Relaxed structures: In3GaTe4

In In3GaTe4, one In atom in 12 (site 1 of 2) was replaced by Si, Zn or Cd. All runs used one cell of 32 atoms, in which the atoms and the lattice relaxed.

In3GaTe4 (P-1), relaxed in r2SCAN:
{"group": "P-1", "cell": {"a": 4.362, "b": 7.486, "c": 7.549, "alpha": 99.21, "beta": 90.14, "gamma": 106.7}, "sites": [["Ga", "1b", 0, 0, 0.5], ["In", "1d", 0.5, 0, 0], ["In", "2i", 0.2451, 0.4908, 0.2511], ["Te", "2i", 0.1252, 0.2499, 0.8712], ["Te", "2i", 0.3777, 0.7558, 0.6215]]}

Si substituting for In (site 1 of 2) in In3GaTe4 (P-1), 1 in 12, relaxed in r2SCAN:
32
Lattice="5.8992 -2.1721 7.3914 7.1848 6.4996 0.0152 -1.3057 8.6826 7.3856" pbc="T T T"
In 3.201 4.329 1.828
Te 1.259 2.176 2.788
Ga -0.634 4.332 3.697
Ga 6.527 6.507 3.717
Te 4.609 -0.005 4.584
Te 4.609 4.349 4.584
Te 4.54 8.797 4.674
In 2.69 2.172 5.534
In 9.867 4.318 5.55
In 2.691 6.516 5.549
Te 7.863 2.123 6.396
Te 0.673 8.713 6.407
Te 7.841 6.51 6.459
Te 7.833 10.843 6.453
In 5.911 -0.002 7.367
In 5.936 4.294 7.366
In 5.926 13.065 7.383
In 5.919 8.664 7.491
Te 3.883 10.855 8.216
Te 3.936 2.169 8.339
Te 11.119 4.347 8.355
Te 3.916 6.492 8.352
In 1.913 8.68 9.205
In 9.095 6.523 9.288
In 9.074 10.83 9.273
Te 7.162 4.325 10.187
Te 7.125 13.042 10.194
Te 7.162 8.657 10.284
Ga 5.23 10.839 11.049
Ga 5.244 6.492 11.104
Te 10.421 10.718 12.045
Si 8.715 8.67 12.946

Si substituting for In (site 1 of 2) in In3GaTe4 (P-1), 1 in 12, relaxed in PBEsol:
32
Lattice="5.8071 -2.1507 7.302 7.0722 6.4276 0.013 -1.2856 8.5847 7.2929" pbc="T T T"
In 3.138 4.277 1.795
Te 1.215 2.147 2.777
Ga 6.391 6.473 3.683
Ga 6.432 10.708 3.67
Te 4.58 -0.002 4.511
Te 4.578 4.287 4.508
Te 4.493 8.692 4.607
In 2.666 2.146 5.475
In 9.732 4.281 5.478
In 2.671 6.432 5.488
Te 7.79 2.056 6.271
Te 0.713 8.654 6.29
Te 7.721 10.722 6.349
Te 7.727 6.436 6.36
In 5.817 0 7.286
In 5.852 4.239 7.273
In 5.834 12.924 7.281
In 5.818 8.571 7.397
Te 3.826 10.744 8.127
Te 3.881 2.142 8.264
Te 10.949 4.302 8.275
Te 3.873 6.399 8.278
In 1.88 8.582 9.089
In 8.94 6.443 9.169
In 8.905 10.711 9.157
Te 7.024 4.265 10.083
Te 6.991 12.901 10.076
Te 7.044 8.555 10.217
Ga 5.131 10.725 10.861
Ga 5.125 6.373 10.977
Te 10.279 10.599 11.876
Si 8.472 8.58 12.781

Zn substituting for In (site 1 of 2) in In3GaTe4 (P-1), 1 in 12, relaxed in r2SCAN:
32
Lattice="5.8727 -2.1582 7.4016 7.1326 6.491 0.0407 -1.2972 8.701 7.4152" pbc="T T T"
In 3.18 4.328 1.848
Te 1.241 2.183 2.805
Ga 6.463 6.545 3.76
Ga 6.477 10.836 3.766
Te 4.598 -0.006 4.583
Te 4.598 4.345 4.606
Te 4.514 8.775 4.694
In 2.677 2.176 5.547
In 9.804 4.325 5.566
In 2.684 6.521 5.579
Te 7.864 2.09 6.405
Te 0.714 8.768 6.418
Te 7.797 6.515 6.492
Te 7.794 10.854 6.499
In 5.875 0.011 7.388
In 5.907 4.292 7.392
In 5.869 13.077 7.417
In 5.864 8.69 7.523
Te 3.849 10.877 8.276
Te 3.915 2.179 8.372
Te 11.041 4.361 8.387
Te 3.911 6.502 8.391
In 1.897 8.709 9.245
In 9.038 6.528 9.332
In 9.019 10.849 9.326
Te 7.121 4.336 10.231
Te 7.075 13.053 10.236
Te 7.138 8.679 10.337
Ga 5.197 6.491 11.136
Ga 5.2 10.868 11.09
Te 10.366 10.767 12.085
Zn 8.626 8.69 13.015

Zn substituting for In (site 1 of 2) in In3GaTe4 (P-1), 1 in 12, relaxed in PBEsol:
32
Lattice="5.7906 -2.126 7.314 7.0441 6.4314 0.0422 -1.2671 8.608 7.3286" pbc="T T T"
In 3.128 4.287 1.813
Te 1.206 2.161 2.789
Ga 6.363 6.515 3.727
Ga 6.408 10.727 3.722
Te 4.569 0.002 4.513
Te 4.573 4.304 4.531
Te 4.486 8.701 4.644
In 2.662 2.159 5.49
In 9.694 4.299 5.508
In 2.672 6.452 5.522
Te 7.776 2.064 6.294
Te 0.73 8.687 6.321
Te 7.703 6.457 6.4
Te 7.704 10.748 6.407
In 5.795 0.024 7.305
In 5.841 4.247 7.301
In 5.818 12.955 7.334
In 5.803 8.602 7.443
Te 3.821 10.773 8.185
Te 3.87 2.164 8.296
Te 10.902 4.334 8.312
Te 3.881 6.427 8.316
In 1.88 8.616 9.132
In 8.914 6.47 9.218
In 8.889 10.751 9.217
Te 7.006 4.297 10.129
Te 6.97 12.936 10.137
Te 7.033 8.592 10.252
Ga 5.129 10.766 10.924
Ga 5.116 6.403 11.014
Te 10.264 10.657 11.936
Zn 8.469 8.619 12.853

Cd substituting for In (site 1 of 2) in In3GaTe4 (P-1), 1 in 12, relaxed in r2SCAN:
32
Lattice="5.891 -2.1676 7.4212 7.1592 6.5184 0.037 -1.3028 8.7342 7.4348" pbc="T T T"
In 3.192 4.349 1.869
Te 1.258 2.183 2.814
Ga 6.502 6.549 3.753
Ga 6.507 10.884 3.767
Te 4.625 0.002 4.612
Te 4.621 4.358 4.628
Te 4.591 8.737 4.654
In 2.69 2.185 5.565
In 9.848 4.348 5.583
In 2.69 6.545 5.584
Te 7.85 2.159 6.469
Te 7.828 6.54 6.499
Te 0.669 8.746 6.465
Te 7.822 10.893 6.509
In 5.888 0.009 7.42
In 5.892 4.352 7.432
In 5.867 8.725 7.477
In 5.862 13.086 7.453
Te 3.929 2.195 8.397
Te 11.084 4.362 8.407
Te 3.917 6.547 8.402
Te 3.894 10.907 8.386
In 9.069 6.552 9.328
In 1.893 8.738 9.288
In 9.06 10.895 9.335
Te 7.153 4.365 10.254
Te 7.148 8.725 10.287
Te 7.12 13.084 10.27
Ga 5.219 10.909 11.146
Ga 5.224 6.535 11.161
Te 10.465 10.879 12.085
Cd 8.563 8.728 13.017

Cd substituting for In (site 1 of 2) in In3GaTe4 (P-1), 1 in 12, relaxed in PBEsol:
32
Lattice="5.8139 -2.1375 7.3338 7.0713 6.4537 0.0396 -1.2739 8.6368 7.3449" pbc="T T T"
In 3.141 4.305 1.838
Te 1.218 2.162 2.794
Ga 6.421 6.49 3.713
Ga 6.437 10.77 3.722
Te 4.593 0.006 4.539
Te 4.592 4.317 4.555
Te 4.562 8.655 4.597
In 2.672 2.165 5.505
In 9.738 4.312 5.526
In 2.674 6.473 5.526
Te 7.753 2.135 6.36
Te 7.734 6.476 6.404
Te 0.675 8.657 6.364
Te 7.73 10.78 6.412
In 5.811 0.016 7.333
In 5.827 4.303 7.342
In 5.808 8.632 7.397
In 5.809 12.956 7.366
Te 3.885 2.174 8.319
Te 10.948 4.329 8.332
Te 3.882 6.473 8.326
Te 3.861 10.795 8.295
In 8.948 6.486 9.214
In 1.872 8.643 9.17
In 8.937 10.785 9.22
Te 7.038 4.323 10.15
Te 7.037 8.631 10.193
Te 7.012 12.954 10.167
Ga 5.158 6.459 11.029
Ga 5.161 10.798 11.004
Te 10.364 10.761 11.933
Cd 8.473 8.642 12.87
